Crystal record: Y2PdSn3 (Cm)

This crystal was modelled from Ca2PdSn3 (Cm) by replacing Ca by Y.

How was it computed?
Structure relaxed by r2SCAN in a DFT program. Relaxed separately: PBEsol.

Computing times, on virtual CPUs of a shared AMD EPYC server
Method | k-points | One run
r2SCAN | 8×8×6 | 2.5 min on 1 CPU
PBEsol | 8×8×6 | 98 s on 1 CPU
r2SCAN+SOC | 8×8×6 | 2.7 min on 2 CPUs
HSE06 | 7×7×5 | 2.7 min on 4 CPUs
One run is the wall time to compute the 6-atom cell from scratch, at fixed geometry with those k-points, plus any analysis of its bands, orbitals and charges, which differs between methods.

The plasma energy is the unscreened one, from the bands' slopes on the Fermi surface, which was sampled on a fine grid of its own, and not on the k-mesh. It is not the plasmon's energy, which is shifted by transitions between bands. Among metals that have been measured, Drude fits to optical data mostly come within 10% of such values for simple and noble metals. They are up to about 40% lower for transition metals and their compounds, and lower still for strongly correlated ones. The mean over directions is a root mean square. The resistivity is only the part that phonons cause in a perfect, ordered crystal, by the Boltzmann equation with harmonic phonons and no thermal expansion. In tests, half of 74 compounds measured 1.1 to 2 times r2SCAN's value, or 1.2 to 2.1 times PBEsol's, in part from their defects. A quarter measured more, carbides often several times as much, and a few about a third less than was computed. With a mean free path under about 3 nm a real metal's resistivity begins to saturate. That is left out, and may be why PBEsol puts titanium's and vanadium's about 25% high. Vanadium's is 60% high in r2SCAN, which makes its coupling too strong. The mean over directions is the inverse of the mean conductivity, and is near a polycrystal's value.

What does the calculation predict?
Formation energy (eV/atom): r2SCAN gives −0.745, PBEsol gives −0.769
Volume per atom (Å³): r2SCAN gives 24.21, PBEsol gives 23.45
Resistivity from phonons at 300 K (mean over directions), in μΩ cm: r2SCAN gives 97.0, PBEsol gives 84.0
Drude plasma energy (mean over directions), in eV: r2SCAN gives 3.02, PBEsol gives 2.92

It has no band gap in r2SCAN, and the states at the Fermi level are mainly Y d and Sn p. It has none in HSE06 either.

What is known of its stability?
At 0 K, r2SCAN finds no imaginary vibration in a supercell of 108 atoms.

Where are the atoms?
{"space_group": "Cm (No. 8)", "abc_angstrom": [11.307, 4.561, 7.263], "angles": [90, 129.14, 90], "sites": [["Y", "2a", 0.0187, 0, 0.0105], ["Y", "2a", 0.8905, 0, 0.3933], ["Pd", "2a", 0.6261, 0, 0.4392], ["Sn", "2a", 0.6089, 0, 0.7985], ["Sn", "2a", 0.336, 0, 0.0569], ["Sn", "2a", 0.2749, 0, 0.5785]]}